Crystal record: Cs2YbBrCl3 (Cmcm)

This crystal was built from Cs2YbCl4 (I4/mmm) by replacing 25% of the Cl by Br in an ordered pattern, then rearranging the Br and Cl atoms into a pattern of space group Cmcm.

Method
We optimised the atoms and lattice with plane-wave HSE06 in VASP, keeping the symmetry. For comparison we relaxed it with r2SCAN (VASP).

Computing times, on virtual CPUs of a shared Intel Xeon server
Method | k-points | One run
HSE06 (VASP) | 2×2×2 | 6.1 min on 8 CPUs
r2SCAN (VASP) | 4×3×4 | 5.2 min on 2 CPUs
r2SCAN+D4 (VASP) | 4×3×4 | 12 min on 2 CPUs
mTASK (VASP) | 4×3×4 | 6.2 min on 2 CPUs
DD-RSH-CAM (VASP) | 2×2×2 | 3.9 min on 12 CPUs
One run is the wall time to compute the 14-atom cell from scratch, at fixed geometry with those k-points, plus any analysis of its bands, orbitals and charges, which differs between methods. One run of DD-RSH-CAM (VASP) leaves out the run for its permittivity. Semilocal runs correct the energies, forces and stresses of HSE06 (VASP) for a coarse k-mesh, and a single run's time leaves them out.

The formation energy's elemental references include the Br2 molecule. HSE06: The 4f electrons are frozen in the core as in Yb2+, so there are no 4f levels or moments. r2SCAN: The 4f electrons are frozen in the core as in Yb2+, so there are no 4f levels or moments. HSE06 (VASP): With the Yb_2 pseudopotential, volumes can be far from those in all-electron runs with the same functional: YbO's is 5% smaller and YbF2's over 10% smaller, while YbS's is 4% larger. r2SCAN (VASP): With the Yb_2 pseudopotential, volumes can be far from those in all-electron runs with the same functional: YbO's is 5% smaller and YbF2's over 10% smaller, while YbS's is 4% larger. The HSE06 k-mesh is coarse, which can put its gap about 0.05 eV off.

Structure
The crystal is orthorhombic (Cmcm). Its primitive cell in POSCAR format:
Cs2YbBrCl3
1.0
5.375 5.375 0
5.3747 -5.3747 0
-2.6875 -2.6875 -8.9023
Cl Br Cs Yb
6 2 4 2
Direct
0.75 0.25 0
0.25 0.75 0
0.75 0.75 0
0.25 0.25 0
0.3455 0.5 0.6909
0.1545 0 0.3091
0.8406 0 0.6812
0.6594 0.5 0.3188
0.6391 0 0.2782
0.1452 0.5 0.2905
0.8609 0.5 0.7218
0.3548 0 0.7095
0.0036 0 0.0073
0.4964 0.5 0.9927

Properties
Method | Band gap (eV) | Formation energy (eV/atom) | Volume per atom (Å³)
HSE06 | 5.92 | n/a | 36.74
r2SCAN | 5.44 | −2.539 | 35.87

In HSE06 the gap is direct in this ordered cell; the valence edge is mainly Br p; the conduction edge is mainly Cl s, Cs s and Yb s. In ABINIT, PBEsol gives a band gap of 0.47 eV (while in VASP it gives 4.76 eV). mTASK in the program VASP disagrees on the band gap, giving 8.06 eV. The hybrid DD-RSH-CAM in the program VASP disagrees on the band gap, giving 7.83 eV.

Stability
At 0 K, PBEsol in the program VASP finds no imaginary vibration at the zone centre.